Na4Ag2SbAs (Amm2)

This crystal was built from Na2AgSb (Cmcm) by replacing 50% of the Sb by As in an ordered pattern.

Method
We optimised the atoms and lattice with plane-wave PBE in VASP, keeping the symmetry. We then ran the hybrid HSE06@PBE (GPAW) and r2SCAN (GPAW) on the result. For comparison we relaxed it with the machine-learned potential PET-MAD-S 1.6.

Computing times, on virtual CPUs of a shared server
Method | k-points | One run
PBE (VASP) | 4×4×4 | not given
r2SCAN (GPAW) | 4×4×4 | 6.8 min on 6 CPUs
HSE06@PBE (GPAW) | 3×3×3 | 2.6 min on 2 CPUs
PET-MAD-S 1.6 | n/a | under 1 s on 1 CPU
One run is the wall time to compute the 8-atom cell from scratch, at fixed geometry with those k-points, plus any analysis of its bands, orbitals and charges, which differs between methods.

Structure
The crystal is orthorhombic (Amm2). Its primitive cell in extended XYZ format, in Å:
8
Lattice="4.5624 -3.8263 0 4.5624 3.8263 0 0 0 5.7691" pbc="T T T"
Na 7.46 1.09 4.327
Na 1.588 -1.181 1.442
Na 1.664 1.09 4.327
Na 7.537 -1.181 1.442
Ag 4.562 0.09 5.76
Ag 4.562 0.09 2.893
As 4.562 2.216 4.327
Sb 4.562 -2.213 1.442

Properties
Property | Method and value
Band gap (eV) | PBE gives 0.64, HSE06@PBE gives 1.13, r2SCAN gives 0.95
Formation energy (eV/atom) | PBE gives −0.374, PET-MAD-S 1.6 gives −0.458
Volume per atom (Å³) | PBE gives 25.18, PET-MAD-S 1.6 gives 24.45
Bulk modulus (GPa) | PBE gives 26, PET-MAD-S 1.6 gives 27
Harmonic-mean hole mass (m_e) | PBE gives 0.41
Shear modulus (GPa) | PBE gives 15, PET-MAD-S 1.6 gives 16

In PBE the gap is direct; the valence edge is mainly As p, Sb p and Ag d; the conduction edge is mainly Ag p and Na s. Local-orbital LDA in the program CP2K disagrees on the volume per atom, giving 22.48 Å³.

Stability
At 0 K, PBE finds no imaginary vibration at the zone centre. Its PBE energy of mixing from Na2AgSb and Na2AgAs in the Cmcm structure is +4 meV/atom.